Relaxed structures: Sc2S3

In Sc2S3, one S atom in 24 (site 2 of 2) was replaced by Si, Ge or I. All runs used one cell of 40 atoms, in which the atoms and the lattice relaxed.

Si substituting for S (site 2 of 2) in Sc2S3 (Fddd), 1 in 24, spin-polarized, relaxed in r2SCAN:
40
Lattice="-7.4433 -0.0004 0.0296 0.0005 10.3981 -0.0221 0.0438 -5.1756 -11.0739" pbc="T T T"
S -1.928 5.215 -11.073
Sc -5.564 -2.594 -10.996
Sc -1.835 2.624 -11.024
S -5.526 5.208 -11.023
S -3.626 -2.626 -9.285
S -0.042 -2.54 -9.301
S -7.338 2.564 -9.278
S -3.746 2.666 -9.287
Sc 0.029 0.014 -9.248
Sc -3.701 5.219 -9.217
Sc -1.823 -2.585 -7.388
S -5.543 0.068 -7.382
Sc -5.542 2.618 -7.389
S -1.747 -0.039 -7.342
S -5.488 5.174 -7.305
S -1.919 5.26 -7.319
Sc -7.323 -0.035 -5.557
Sc -3.683 0.032 -5.618
S -7.328 2.601 -5.552
Sc 0.021 5.195 -5.614
S -0.05 7.787 -5.559
S -3.59 -2.547 -5.506
S -3.761 2.62 -5.507
Sc -3.71 5.224 -5.473
S -5.483 0.048 -3.773
S -1.779 5.258 -3.766
Sc -5.578 2.6 -3.681
S -5.638 5.155 -3.739
Sc -1.829 7.801 -3.682
Si -1.738 0.188 -3.591
Sc -0.004 5.194 -1.872
Sc -3.829 -0.026 -1.793
S -3.823 2.544 -1.76
S -7.402 2.629 -1.782
S -3.667 7.827 -1.785
S -0.072 7.763 -1.79
Sc -1.886 2.585 -0.058
S -5.673 5.182 0.002
S -1.789 5.192 -0.023
Sc -5.584 7.777 -0.042

Si substituting for S (site 2 of 2) in Sc2S3 (Fddd), 1 in 24, spin-polarized, relaxed in PBEsol:
40
Lattice="-7.3375 0.0021 0.0309 -0.0029 10.2467 -0.0267 0.0475 -5.095 -10.9156" pbc="T T T"
Sc -5.489 -2.558 -10.852
Sc -1.804 2.589 -10.876
S -5.473 5.133 -10.872
S -1.873 5.144 -10.924
S -0.028 -2.522 -9.157
S -3.593 -2.564 -9.141
Sc 0.034 0.014 -9.119
S -7.243 2.549 -9.131
S -3.675 2.611 -9.142
Sc -3.651 5.146 -9.089
Sc -1.799 -2.543 -7.284
S -5.435 0.052 -7.288
Sc -5.458 2.582 -7.282
S -1.731 -0.014 -7.248
S -5.427 5.121 -7.221
S -1.88 5.168 -7.234
Sc -7.208 -0.028 -5.493
Sc -3.62 0.041 -5.517
S -7.254 2.563 -5.475
Sc 0.016 5.12 -5.531
S -0.031 7.679 -5.484
S -3.563 -2.504 -5.427
S -3.68 2.588 -5.418
Sc -3.662 5.16 -5.405
S -5.415 0.027 -3.7
S -5.548 5.1 -3.669
S -1.772 5.18 -3.699
Sc -5.504 2.564 -3.629
Sc -1.804 7.706 -3.635
Si -1.656 0.251 -3.493
Sc -0.011 5.118 -1.855
Sc -3.779 -0.023 -1.761
S -3.759 2.526 -1.756
S 0.005 2.555 -1.822
S -3.628 7.699 -1.784
S -0.058 7.673 -1.784
Sc -1.866 2.547 -0.051
S -5.572 5.098 -0.004
S -1.788 5.115 -0.025
Sc -5.504 7.656 -0.04

Si substituting for S (site 2 of 2) in Sc2S3 (Fddd), 1 in 24, spin-polarized, relaxed in r2SCAN+D3(BJ):
40
Lattice="-7.3826 -0.0007 0.0298 0.001 10.3261 -0.0215 0.0437 -5.1403 -11.0081" pbc="T T T"
Sc -1.818 2.604 -10.962
S -5.497 5.17 -10.957
S -1.896 5.179 -11.007
Sc -5.519 -2.577 -10.935
S -3.608 -2.597 -9.219
S -0.031 -2.536 -9.235
Sc 0.031 0.013 -9.192
S -7.287 2.556 -9.212
S -3.703 2.635 -9.221
Sc -3.671 5.181 -9.161
Sc -1.809 -2.568 -7.345
S -1.743 -0.028 -7.309
S -5.485 0.055 -7.346
Sc -5.495 2.598 -7.345
S -5.454 5.148 -7.272
S -1.892 5.211 -7.286
Sc -3.647 0.031 -5.574
Sc 0.02 5.158 -5.576
S -3.579 -2.532 -5.475
Sc -7.263 -0.035 -5.531
S -7.284 2.581 -5.518
S -3.713 2.601 -5.472
S -0.035 7.733 -5.525
Sc -3.68 5.189 -5.444
S -5.449 0.034 -3.74
Sc -5.532 2.582 -3.658
S -5.582 5.13 -3.706
S -1.776 5.213 -3.732
Sc -1.816 7.752 -3.661
Si -1.71 0.204 -3.557
Sc -0.004 5.159 -1.863
Sc -3.799 -0.026 -1.781
S -3.781 2.537 -1.76
S -7.354 2.597 -1.783
S -0.06 7.723 -1.79
S -3.646 7.761 -1.785
Sc -1.87 2.568 -0.052
S -5.61 5.145 0.001
S -1.789 5.156 -0.023
Sc -5.537 7.722 -0.037

Si substituting for S (site 2 of 2) in Sc2S3 (Fddd), 1 in 24, spin-polarized, relaxed in HSE06:
40
Lattice="-7.4442 0.0002 0.0298 -0.0002 10.3916 -0.0235 0.0445 -5.1709 -11.0615" pbc="T T T"
S -1.934 5.213 -11.061
Sc -5.565 -2.591 -10.984
Sc -1.834 2.625 -11.013
S -5.522 5.205 -11.012
S -3.622 -2.627 -9.279
S -0.048 -2.533 -9.296
S -7.333 2.559 -9.274
S -3.75 2.67 -9.283
Sc 0.028 0.015 -9.242
Sc -3.701 5.218 -9.211
Sc -1.825 -2.582 -7.376
S -5.548 0.073 -7.369
Sc -5.542 2.619 -7.379
S -1.743 -0.042 -7.33
S -5.483 5.168 -7.293
S -1.927 5.263 -7.305
Sc -3.686 0.036 -5.613
Sc 0.02 5.192 -5.611
S -0.055 7.781 -5.555
S -3.583 -2.541 -5.496
Sc -7.327 -0.032 -5.549
S -7.324 2.601 -5.549
S -3.767 2.619 -5.502
Sc -3.711 5.222 -5.465
S -5.478 0.052 -3.777
S -1.774 5.26 -3.768
Sc -5.58 2.597 -3.681
S -5.645 5.146 -3.741
Sc -1.825 7.796 -3.682
Si -1.737 0.192 -3.584
Sc -0.005 5.189 -1.867
Sc -3.825 -0.026 -1.791
S -3.831 2.539 -1.753
S -7.399 2.631 -1.775
S -3.662 7.825 -1.78
S -0.076 7.754 -1.785
Sc -1.888 2.583 -0.061
S -5.679 5.179 0.002
S -1.785 5.189 -0.025
Sc -5.584 7.772 -0.044

Ge substituting for S (site 2 of 2) in Sc2S3 (Fddd), 1 in 24, spin-polarized, relaxed in r2SCAN:
40
Lattice="-7.4486 0 0.0315 0.0001 10.3995 -0.0238 0.0468 -5.1745 -11.0773" pbc="T T T"
S -1.93 5.218 -11.072
Sc -5.566 -2.591 -10.996
Sc -1.835 2.626 -11.027
S -5.529 5.211 -11.024
S -3.626 -2.624 -9.286
S -0.041 -2.538 -9.304
Sc 0.028 0.016 -9.255
S -7.342 2.567 -9.282
S -3.748 2.669 -9.291
Sc -3.703 5.222 -9.219
Sc -1.822 -2.585 -7.39
S -5.544 0.071 -7.389
Sc -5.545 2.623 -7.393
S -1.743 -0.039 -7.343
S -5.49 5.178 -7.307
S -1.92 5.262 -7.32
Sc -7.318 -0.035 -5.563
Sc -3.689 0.035 -5.631
S -7.328 2.604 -5.557
Sc 0.023 5.195 -5.618
S -0.051 7.788 -5.56
S -3.588 -2.546 -5.506
S -3.765 2.622 -5.51
Sc -3.712 5.225 -5.476
S -5.478 0.049 -3.778
S -1.778 5.252 -3.768
Sc -5.581 2.601 -3.682
S -5.642 5.155 -3.74
Sc -1.831 7.789 -3.683
Ge -1.724 0.201 -3.581
Sc -0.003 5.193 -1.873
Sc -3.835 -0.023 -1.787
S -3.83 2.547 -1.756
S -7.406 2.63 -1.78
S -3.671 7.83 -1.786
S -0.074 7.763 -1.791
Sc -1.888 2.585 -0.057
S -5.679 5.184 0.003
S -1.791 5.193 -0.025
Sc -5.589 7.778 -0.042

Ge substituting for S (site 2 of 2) in Sc2S3 (Fddd), 1 in 24, spin-polarized, relaxed in PBEsol:
40
Lattice="-7.3348 0.0038 0.0332 -0.0053 10.2426 -0.0288 0.052 -5.0908 -10.9174" pbc="T T T"
Sc -1.804 2.591 -10.88
S -5.473 5.135 -10.87
S -1.869 5.143 -10.918
Sc -5.485 -2.554 -10.85
S -0.026 -2.519 -9.157
S -3.59 -2.558 -9.138
Sc 0.031 0.017 -9.132
S -7.241 2.553 -9.134
S -3.674 2.611 -9.145
Sc -3.651 5.148 -9.089
Sc -1.794 -2.544 -7.284
S -5.428 0.051 -7.294
Sc -5.455 2.589 -7.288
S -1.724 -0.011 -7.244
S -5.428 5.126 -7.223
S -1.877 5.165 -7.237
Sc -7.193 -0.026 -5.501
Sc -3.63 0.043 -5.545
S -7.247 2.564 -5.481
Sc 0.017 5.116 -5.534
S -0.033 7.678 -5.481
S -3.557 -2.499 -5.427
S -3.676 2.586 -5.423
Sc -3.662 5.156 -5.412
S -5.398 0.024 -3.7
S -5.543 5.099 -3.668
S -1.775 5.166 -3.7
Sc -5.499 2.564 -3.629
Sc -1.807 7.678 -3.633
Ge -1.613 0.295 -3.454
Sc -0.011 5.113 -1.86
S -3.764 2.533 -1.752
S 0.001 2.548 -1.827
S -3.632 7.702 -1.79
S -0.061 7.67 -1.789
Sc -3.781 -0.016 -1.748
Sc -1.87 2.546 -0.048
S -5.572 5.098 -0.003
S -1.793 5.113 -0.029
Sc -5.507 7.653 -0.039

Ge substituting for S (site 2 of 2) in Sc2S3 (Fddd), 1 in 24, spin-polarized, relaxed in r2SCAN+D3(BJ):
40
Lattice="-7.3881 -0.0006 0.0312 0.0009 10.3272 -0.0217 0.0458 -5.1406 -11.0112" pbc="T T T"
Sc -1.819 2.605 -10.964
S -5.501 5.172 -10.956
S -1.898 5.18 -11.005
Sc -5.521 -2.575 -10.934
S -3.607 -2.596 -9.22
S -0.031 -2.534 -9.237
Sc 0.03 0.015 -9.197
S -7.292 2.558 -9.215
S -3.706 2.636 -9.225
Sc -3.673 5.183 -9.161
S -5.487 0.056 -7.354
Sc -1.808 -2.57 -7.347
S -1.739 -0.028 -7.309
Sc -5.498 2.601 -7.348
S -5.457 5.151 -7.273
S -1.893 5.211 -7.286
Sc -3.655 0.032 -5.588
Sc 0.021 5.157 -5.579
S -3.578 -2.533 -5.476
Sc -7.258 -0.036 -5.536
S -7.285 2.582 -5.522
S -3.717 2.601 -5.475
S -0.036 7.733 -5.524
Sc -3.682 5.188 -5.446
S -5.445 0.034 -3.744
Sc -5.536 2.582 -3.658
S -5.586 5.13 -3.706
S -1.775 5.205 -3.734
Sc -1.819 7.737 -3.66
Ge -1.698 0.212 -3.547
Sc -0.003 5.159 -1.863
Sc -3.806 -0.023 -1.775
S -3.788 2.541 -1.755
S -7.357 2.599 -1.78
S -0.062 7.723 -1.79
S -3.65 7.764 -1.785
Sc -1.873 2.569 -0.052
S -5.616 5.147 0.003
S -1.791 5.157 -0.024
Sc -5.543 7.723 -0.037

Ge substituting for S (site 2 of 2) in Sc2S3 (Fddd), 1 in 24, spin-polarized, relaxed in HSE06:
40
Lattice="-7.4501 0.0005 0.0321 -0.0006 10.3933 -0.0249 0.0482 -5.1702 -11.0662" pbc="T T T"
S -1.936 5.216 -11.06
Sc -5.568 -2.589 -10.984
Sc -1.834 2.627 -11.017
S -5.526 5.208 -11.014
S -3.621 -2.626 -9.281
S -0.047 -2.531 -9.3
S -7.337 2.562 -9.279
S -3.752 2.672 -9.288
Sc 0.028 0.017 -9.25
Sc -3.703 5.22 -9.214
Sc -1.823 -2.583 -7.379
S -5.547 0.076 -7.379
Sc -5.544 2.623 -7.384
S -1.738 -0.042 -7.332
S -5.486 5.172 -7.296
S -1.928 5.264 -7.307
Sc -7.321 -0.033 -5.556
Sc -3.691 0.038 -5.627
S -7.323 2.603 -5.554
Sc 0.022 5.191 -5.615
S -0.056 7.781 -5.556
S -3.582 -2.54 -5.498
S -3.771 2.622 -5.506
Sc -3.714 5.223 -5.468
S -5.471 0.053 -3.783
S -1.774 5.254 -3.771
Sc -5.583 2.598 -3.682
S -5.65 5.147 -3.742
Sc -1.827 7.784 -3.683
Ge -1.717 0.212 -3.568
Sc -0.004 5.189 -1.869
Sc -3.833 -0.023 -1.783
S -7.404 2.632 -1.773
S -3.666 7.828 -1.78
S -0.079 7.753 -1.785
S -3.839 2.542 -1.748
Sc -1.891 2.583 -0.06
S -5.687 5.18 0.004
S -1.787 5.189 -0.027
Sc -5.59 7.772 -0.043

I substituting for S (site 2 of 2) in Sc2S3 (Fddd), 1 in 24, relaxed in r2SCAN:
40
Lattice="-7.4741 -0.0037 0.0423 0.0052 10.4031 -0.024 0.0603 -5.1761 -11.1024" pbc="T T T"
S -5.633 0.02 -11.076
Sc -1.839 2.627 -11.054
S -1.967 5.223 -11.083
Sc -5.573 -2.558 -10.982
S -5.566 5.218 -11.009
S -3.618 -2.613 -9.281
S -0.026 -2.533 -9.312
Sc 0.017 0.026 -9.304
S -7.37 2.575 -9.299
S -3.751 2.668 -9.307
Sc -3.701 5.233 -9.196
Sc -1.812 -2.596 -7.397
S -5.532 0.047 -7.446
Sc -5.545 2.647 -7.437
S -1.711 -0.027 -7.345
S -5.516 5.196 -7.323
S -1.908 5.253 -7.332
Sc -7.235 -0.046 -5.653
Sc -3.705 0.051 -5.724
S -7.312 2.575 -5.582
S -3.78 2.624 -5.556
Sc -7.434 5.179 -5.594
S -3.577 -2.545 -5.515
Sc -3.722 5.221 -5.498
S -0.048 7.795 -5.54
S -5.44 0.04 -3.819
S -1.776 5.198 -3.781
Sc -5.575 2.607 -3.689
S -5.645 5.153 -3.748
Sc -1.84 7.684 -3.673
I -1.691 0.231 -3.559
Sc -7.455 5.183 -1.835
S -0.08 7.747 -1.794
S -3.696 7.858 -1.794
Sc -3.949 -0.013 -1.676
S -3.852 2.536 -1.729
S -7.397 2.648 -1.74
Sc -1.892 2.6 -0.031
S -1.802 5.195 -0.037
Sc -5.628 7.764 -0.019

I substituting for S (site 2 of 2) in Sc2S3 (Fddd), 1 in 24, relaxed in PBEsol:
40
Lattice="-7.3707 -0.0045 0.0408 0.0064 10.2597 -0.0232 0.0576 -5.1052 -10.9518" pbc="T T T"
S -5.528 0.02 -10.928
Sc -1.815 2.589 -10.912
S -5.514 5.146 -10.855
S -1.916 5.15 -10.937
Sc -5.496 -2.525 -10.84
S -0.011 -2.518 -9.169
Sc 0.02 0.026 -9.181
S -7.282 2.557 -9.157
S -3.684 2.612 -9.165
S -3.581 -2.559 -9.14
Sc -3.651 5.16 -9.073
S -5.438 0.031 -7.367
Sc -1.787 -2.561 -7.298
S -1.702 -0.01 -7.265
Sc -5.469 2.608 -7.336
S -5.454 5.14 -7.238
S -1.869 5.161 -7.247
Sc -7.139 -0.046 -5.588
Sc -3.65 0.045 -5.634
S -7.238 2.536 -5.506
S -3.705 2.587 -5.476
Sc -7.334 5.105 -5.506
S -0.027 7.686 -5.462
S -3.555 -2.513 -5.442
Sc -3.671 5.148 -5.427
S -5.381 0.018 -3.754
S -5.554 5.099 -3.679
S -1.766 5.109 -3.713
Sc -5.499 2.568 -3.637
Sc -1.82 7.585 -3.621
I -1.655 0.244 -3.496
Sc -7.352 5.113 -1.81
S -3.66 7.731 -1.787
S -0.064 7.661 -1.785
Sc -3.893 -0.013 -1.656
S -3.782 2.519 -1.723
S -7.307 2.592 -1.733
Sc -1.864 2.563 -0.025
S -1.8 5.124 -0.038
Sc -5.55 7.66 -0.012

I substituting for S (site 2 of 2) in Sc2S3 (Fddd), 1 in 24, relaxed in r2SCAN+D3(BJ):
40
Lattice="-7.4113 -0.0046 0.041 0.0065 10.3333 -0.0211 0.0577 -5.1443 -11.0369" pbc="T T T"
S -5.567 0.018 -11.011
Sc -1.823 2.605 -10.992
S -1.934 5.185 -11.017
Sc -5.525 -2.544 -10.92
S -5.537 5.181 -10.943
S -3.598 -2.588 -9.216
S -0.015 -2.53 -9.245
Sc 0.019 0.024 -9.247
S -7.32 2.566 -9.232
S -3.709 2.636 -9.241
Sc -3.671 5.194 -9.142
Sc -1.797 -2.581 -7.355
S -5.476 0.034 -7.413
Sc -5.5 2.625 -7.392
S -1.711 -0.019 -7.315
S -5.481 5.169 -7.289
S -1.882 5.204 -7.297
Sc -3.672 0.045 -5.681
Sc -7.18 -0.049 -5.627
Sc -7.373 5.141 -5.553
S -3.568 -2.533 -5.484
S -7.269 2.555 -5.548
S -3.733 2.604 -5.52
Sc -3.691 5.184 -5.467
S -0.033 7.741 -5.504
S -5.408 0.026 -3.786
Sc -5.529 2.587 -3.665
S -5.587 5.129 -3.714
S -1.772 5.15 -3.745
Sc -1.83 7.632 -3.648
I -1.669 0.234 -3.529
Sc -7.391 5.15 -1.822
S -0.067 7.708 -1.792
S -3.676 7.793 -1.793
Sc -3.915 -0.014 -1.671
S -3.806 2.531 -1.73
S -7.341 2.621 -1.738
Sc -1.874 2.583 -0.027
S -1.802 5.161 -0.035
Sc -5.58 7.714 -0.013

I substituting for S (site 2 of 2) in Sc2S3 (Fddd), 1 in 24, relaxed in HSE06:
40
Lattice="-7.466 -0.0031 0.0416 0.0043 10.3958 -0.0262 0.0598 -5.1701 -11.0869" pbc="T T T"
S -5.631 0.021 -11.065
S -1.969 5.221 -11.073
Sc -5.568 -2.556 -10.968
Sc -1.838 2.627 -11.041
S -5.563 5.214 -10.993
S -3.612 -2.614 -9.273
S -0.031 -2.526 -9.304
Sc 0.018 0.026 -9.295
S -7.359 2.569 -9.292
S -3.753 2.672 -9.301
Sc -3.699 5.23 -9.187
Sc -1.811 -2.59 -7.381
S -5.525 0.054 -7.436
Sc -5.541 2.647 -7.422
S -1.704 -0.028 -7.33
S -5.508 5.191 -7.312
S -1.911 5.258 -7.32
Sc -3.699 0.057 -5.715
Sc -7.225 -0.043 -5.645
S -7.306 2.572 -5.575
Sc -7.428 5.178 -5.587
S -3.571 -2.536 -5.504
S -3.778 2.624 -5.55
Sc -3.72 5.221 -5.493
S -0.05 7.792 -5.534
S -5.43 0.046 -3.82
S -1.773 5.201 -3.783
Sc -5.57 2.607 -3.691
S -5.644 5.147 -3.749
Sc -1.835 7.684 -3.675
I -1.689 0.233 -3.554
Sc -7.451 5.177 -1.834
S -0.085 7.737 -1.79
S -3.688 7.857 -1.79
Sc -3.944 -0.015 -1.67
S -3.852 2.527 -1.725
S -7.388 2.648 -1.737
Sc -1.89 2.597 -0.032
S -1.798 5.191 -0.038
Sc -5.622 7.757 -0.02
